Ti3GaO (Cmcm)

The starting structure is a calculated one, made by putting other elements into a structure from the Materials Project or the Crystallography Open Database and relaxing it with the learned potential PET-OMat.

r2SCAN: meta-GGA DFT (our DFT code), gave the structure
HSE06: hybrid DFT (our DFT code), at the r2SCAN geometry
PBEsol: plane-wave DFT (our DFT code), relaxed for itself
MACE-MPA-0: machine-learned potential, relaxed for itself

Computing times, on virtual CPUs of a shared AMD EPYC server
Method | k-points | One run
r2SCAN (our DFT code) | 10×10×4 | 74 s on 1 CPU
r2SCAN (VASP) | 10×10×4 | not given
PBEsol (our DFT code) | 10×10×4 | 56 s on 1 CPU
r2SCAN (our DFT code, second run) | 10×10×4 | 1.9 min on 2 CPUs
HSE06 (our DFT code) | 10×10×4 | 60 s on 8 CPUs
MACE-MPA-0 | n/a | under 1 s on 1 CPU
PBEsol+DMFT (w2dynamics) | 12×12×4 | not given
One run is the wall time to compute the 10-atom cell from scratch, at fixed geometry with those k-points, plus any analysis of its bands, orbitals and charges, which differs between methods. DMFT's k-points and times are for primitive cells, which can have fewer atoms, and one run covers its bands and all the iterations of its loop.

HSE06 tends to make a metal's bands too wide and its moments too large, so a GGA is often nearer to measurement. The density of states is a broadened average over interpolated bands, and can be 20% or more from the value at the Fermi level itself.

The crystal is orthorhombic (Cmcm). Its primitive cell in POSCAR format:
Ti3GaO
1.0
1.5532 -5.2559 0
1.5532 5.2559 0
0 0 8.2208
O Ti Ga
2 6 2
Direct
0 0 0
0 0 0.5
0.9571 0.0429 0.25
0.0429 0.9571 0.75
0.6308 0.3692 0.0424
0.3692 0.6308 0.9576
0.3692 0.6308 0.5424
0.6308 0.3692 0.4576
0.2544 0.7456 0.25
0.7456 0.2544 0.75

Property | r2SCAN | HSE06 | PBEsol | MACE-MPA-0
Formation energy (eV/atom) | −1.465 | n/a | −1.439 | −1.375
Volume per atom (Å³) | 13.42 | n/a | 13.17 | 13.57
Bulk modulus (GPa) | n/a | n/a | 165 | 164
Density of states at E_F (states/eV per atom) | 0.63 | 0.49 | 0.65 | n/a
Shear modulus (GPa) | n/a | n/a | 80 | 73
Debye temperature from elasticity (K) | n/a | n/a | 524 | 505
Highest phonon at Γ (cm⁻¹) | n/a | n/a | 527 | 430

It has no band gap in r2SCAN, and the states at the Fermi level are mainly Ti d. It has none in HSE06 either. Dynamical mean-field theory (PBEsol+DMFT in w2dynamics; U = 4.6 eV and J = 0.57 eV on Ti d; a static U of 8 eV on O p) describes the paramagnet at 600 K. Such results depend on U and J, and some true Mott insulators stay metals. The paramagnet is a Fermi liquid. It has a mass enhancement of 1.3 and no large unscreened d moment.

At 0 K, PBEsol finds no imaginary vibration at the zone centre.